Relaxed structures: Sc3As2S

Hydrostatic pressure was applied to Sc3As2S. The atoms and the lattice relaxed at each pressure.

Sc3As2S (Immm), relaxed in LDA (VASP):
{"group": "Immm", "cell": {"a": 3.734, "b": 5.288, "c": 11.203}, "sites": [["As", "4j", 0, 0.5, 0.3324], ["S", "2d", 0, 0.5, 0], ["Sc", "2a", 0, 0, 0], ["Sc", "4i", 0, 0, 0.336]]}

Sc3As2S (Immm), relaxed in MS-B86bl (VASP):
{"group": "Immm", "cell": {"a": 3.831, "b": 5.424, "c": 11.505}, "sites": [["As", "4j", 0, 0.5, 0.333], ["S", "2d", 0, 0.5, 0], ["Sc", "2a", 0, 0, 0], ["Sc", "4i", 0, 0, 0.3343]]}

Sc3As2S (Immm), relaxed in r2SCAN+D3(BJ) (our DFT code):
{"group": "Immm", "cell": {"a": 3.788, "b": 5.361, "c": 11.363}, "sites": [["As", "4j", 0, 0.5, 0.3331], ["S", "2d", 0, 0.5, 0], ["Sc", "2a", 0, 0, 0], ["Sc", "4i", 0, 0, 0.3342]]}

Sc3As2S (Immm), relaxed in HISS (our DFT code):
{"group": "Immm", "cell": {"a": 3.801, "b": 5.375, "c": 11.392}, "sites": [["As", "4j", 0, 0.5, 0.3334], ["S", "2d", 0, 0.5, 0], ["Sc", "2a", 0, 0, 0], ["Sc", "4i", 0, 0, 0.3334]]}

Sc3As2S (Immm), at 5 GPa, relaxed in r2SCAN (our DFT code):
{"group": "Immm", "cell": {"a": 3.751, "b": 5.31, "c": 11.254}, "sites": [["As", "4j", 0, 0.5, 0.3329], ["S", "2d", 0, 0.5, 0], ["Sc", "2a", 0, 0, 0], ["Sc", "4i", 0, 0, 0.3347]]}

Sc3As2S (Immm), at 5 GPa, relaxed in PBEsol (our DFT code):
{"group": "Immm", "cell": {"a": 3.707, "b": 5.25, "c": 11.123}, "sites": [["As", "4j", 0, 0.5, 0.3323], ["S", "2d", 0, 0.5, 0], ["Sc", "2a", 0, 0, 0], ["Sc", "4i", 0, 0, 0.3364]]}

Sc3As2S (Immm), at 5 GPa, relaxed in LDA (VASP):
{"group": "Immm", "cell": {"a": 3.678, "b": 5.211, "c": 11.04}, "sites": [["As", "4j", 0, 0.5, 0.3322], ["S", "2d", 0, 0.5, 0], ["Sc", "2a", 0, 0, 0], ["Sc", "4i", 0, 0, 0.3368]]}

Sc3As2S (Immm), at 5 GPa, relaxed in MS-B86bl (VASP):
{"group": "Immm", "cell": {"a": 3.764, "b": 5.335, "c": 11.313}, "sites": [["As", "4j", 0, 0.5, 0.3327], ["S", "2d", 0, 0.5, 0], ["Sc", "2a", 0, 0, 0], ["Sc", "4i", 0, 0, 0.3351]]}

Sc3As2S (Immm), at 5 GPa, relaxed in r2SCAN+D3(BJ) (our DFT code):
{"group": "Immm", "cell": {"a": 3.729, "b": 5.28, "c": 11.189}, "sites": [["As", "4j", 0, 0.5, 0.3328], ["S", "2d", 0, 0.5, 0], ["Sc", "2a", 0, 0, 0], ["Sc", "4i", 0, 0, 0.3351]]}

Sc3As2S (Immm), at 5 GPa, relaxed in HSE06 (our DFT code):
{"group": "Immm", "cell": {"a": 3.745, "b": 5.297, "c": 11.222}, "sites": [["As", "4j", 0, 0.5, 0.3328], ["S", "2d", 0, 0.5, 0], ["Sc", "2a", 0, 0, 0], ["Sc", "4i", 0, 0, 0.3349]]}

Sc3As2S (Immm), at 10 GPa, relaxed in r2SCAN (our DFT code):
{"group": "Immm", "cell": {"a": 3.701, "b": 5.24, "c": 11.103}, "sites": [["As", "4j", 0, 0.5, 0.3326], ["S", "2d", 0, 0.5, 0], ["Sc", "2a", 0, 0, 0], ["Sc", "4i", 0, 0, 0.3355]]}

Sc3As2S (Immm), at 10 GPa, relaxed in PBEsol (our DFT code):
{"group": "Immm", "cell": {"a": 3.658, "b": 5.182, "c": 10.978}, "sites": [["As", "4j", 0, 0.5, 0.332], ["S", "2d", 0, 0.5, 0], ["Sc", "2a", 0, 0, 0], ["Sc", "4i", 0, 0, 0.3371]]}

Sc3As2S (Immm), at 10 GPa, relaxed in LDA (VASP):
{"group": "Immm", "cell": {"a": 3.632, "b": 5.146, "c": 10.904}, "sites": [["As", "4j", 0, 0.5, 0.3319], ["S", "2d", 0, 0.5, 0], ["Sc", "2a", 0, 0, 0], ["Sc", "4i", 0, 0, 0.3374]]}

Sc3As2S (Immm), at 10 GPa, relaxed in MS-B86bl (VASP):
{"group": "Immm", "cell": {"a": 3.709, "b": 5.26, "c": 11.154}, "sites": [["As", "4j", 0, 0.5, 0.3325], ["S", "2d", 0, 0.5, 0], ["Sc", "2a", 0, 0, 0], ["Sc", "4i", 0, 0, 0.3358]]}

Sc3As2S (Immm), at 10 GPa, relaxed in r2SCAN+D3(BJ) (our DFT code):
{"group": "Immm", "cell": {"a": 3.68, "b": 5.212, "c": 11.044}, "sites": [["As", "4j", 0, 0.5, 0.3325], ["S", "2d", 0, 0.5, 0], ["Sc", "2a", 0, 0, 0], ["Sc", "4i", 0, 0, 0.3358]]}

Sc3As2S (Immm), at 10 GPa, relaxed in HSE06 (our DFT code):
{"group": "Immm", "cell": {"a": 3.696, "b": 5.227, "c": 11.073}, "sites": [["As", "4j", 0, 0.5, 0.3326], ["S", "2d", 0, 0.5, 0], ["Sc", "2a", 0, 0, 0], ["Sc", "4i", 0, 0, 0.3356]]}

Sc3As2S (Immm), at 15 GPa, relaxed in r2SCAN (our DFT code):
{"group": "Immm", "cell": {"a": 3.658, "b": 5.179, "c": 10.973}, "sites": [["As", "4j", 0, 0.5, 0.3324], ["S", "2d", 0, 0.5, 0], ["Sc", "2a", 0, 0, 0], ["Sc", "4i", 0, 0, 0.3361]]}

Sc3As2S (Immm), at 15 GPa, relaxed in PBEsol (our DFT code):
{"group": "Immm", "cell": {"a": 3.616, "b": 5.122, "c": 10.852}, "sites": [["As", "4j", 0, 0.5, 0.3318], ["S", "2d", 0, 0.5, 0], ["Sc", "2a", 0, 0, 0], ["Sc", "4i", 0, 0, 0.3376]]}

Sc3As2S (Immm), at 15 GPa, relaxed in LDA (VASP):
{"group": "Immm", "cell": {"a": 3.593, "b": 5.09, "c": 10.786}, "sites": [["As", "4j", 0, 0.5, 0.3317], ["S", "2d", 0, 0.5, 0], ["Sc", "2a", 0, 0, 0], ["Sc", "4i", 0, 0, 0.3378]]}

Sc3As2S (Immm), at 15 GPa, relaxed in MS-B86bl (VASP):
{"group": "Immm", "cell": {"a": 3.664, "b": 5.194, "c": 11.018}, "sites": [["As", "4j", 0, 0.5, 0.3322], ["S", "2d", 0, 0.5, 0], ["Sc", "2a", 0, 0, 0], ["Sc", "4i", 0, 0, 0.3364]]}

Sc3As2S (Immm), at 15 GPa, relaxed in r2SCAN+D3(BJ) (our DFT code):
{"group": "Immm", "cell": {"a": 3.638, "b": 5.153, "c": 10.919}, "sites": [["As", "4j", 0, 0.5, 0.3323], ["S", "2d", 0, 0.5, 0], ["Sc", "2a", 0, 0, 0], ["Sc", "4i", 0, 0, 0.3363]]}

Sc3As2S (Immm), at 15 GPa, relaxed in HSE06 (our DFT code):
{"group": "Immm", "cell": {"a": 3.654, "b": 5.167, "c": 10.944}, "sites": [["As", "4j", 0, 0.5, 0.3323], ["S", "2d", 0, 0.5, 0], ["Sc", "2a", 0, 0, 0], ["Sc", "4i", 0, 0, 0.3362]]}

Sc3As2S (Immm), at 20 GPa, relaxed in r2SCAN (our DFT code):
{"group": "Immm", "cell": {"a": 3.619, "b": 5.125, "c": 10.861}, "sites": [["As", "4j", 0, 0.5, 0.3322], ["S", "2d", 0, 0.5, 0], ["Sc", "2a", 0, 0, 0], ["Sc", "4i", 0, 0, 0.3366]]}

Sc3As2S (Immm), at 20 GPa, relaxed in PBEsol (our DFT code):
{"group": "Immm", "cell": {"a": 3.579, "b": 5.07, "c": 10.74}, "sites": [["As", "4j", 0, 0.5, 0.3316], ["S", "2d", 0, 0.5, 0], ["Sc", "2a", 0, 0, 0], ["Sc", "4i", 0, 0, 0.338]]}

Sc3As2S (Immm), at 20 GPa, relaxed in LDA (VASP):
{"group": "Immm", "cell": {"a": 3.558, "b": 5.04, "c": 10.681}, "sites": [["As", "4j", 0, 0.5, 0.3315], ["S", "2d", 0, 0.5, 0], ["Sc", "2a", 0, 0, 0], ["Sc", "4i", 0, 0, 0.3382]]}

Sc3As2S (Immm), at 20 GPa, relaxed in MS-B86bl (VASP):
{"group": "Immm", "cell": {"a": 3.624, "b": 5.137, "c": 10.899}, "sites": [["As", "4j", 0, 0.5, 0.332], ["S", "2d", 0, 0.5, 0], ["Sc", "2a", 0, 0, 0], ["Sc", "4i", 0, 0, 0.3369]]}

Sc3As2S (Immm), at 20 GPa, relaxed in r2SCAN+D3(BJ) (our DFT code):
{"group": "Immm", "cell": {"a": 3.601, "b": 5.101, "c": 10.81}, "sites": [["As", "4j", 0, 0.5, 0.3321], ["S", "2d", 0, 0.5, 0], ["Sc", "2a", 0, 0, 0], ["Sc", "4i", 0, 0, 0.3368]]}

Sc3As2S (Immm), at 20 GPa, relaxed in HSE06 (our DFT code):
{"group": "Immm", "cell": {"a": 3.618, "b": 5.113, "c": 10.827}, "sites": [["As", "4j", 0, 0.5, 0.3321], ["S", "2d", 0, 0.5, 0], ["Sc", "2a", 0, 0, 0], ["Sc", "4i", 0, 0, 0.3367]]}

Sc3As2S (Immm), at 20 GPa, relaxed in HISS (our DFT code):
{"group": "Immm", "cell": {"a": 3.618, "b": 5.116, "c": 10.832}, "sites": [["As", "4j", 0, 0.5, 0.3324], ["S", "2d", 0, 0.5, 0], ["Sc", "2a", 0, 0, 0], ["Sc", "4i", 0, 0, 0.3361]]}
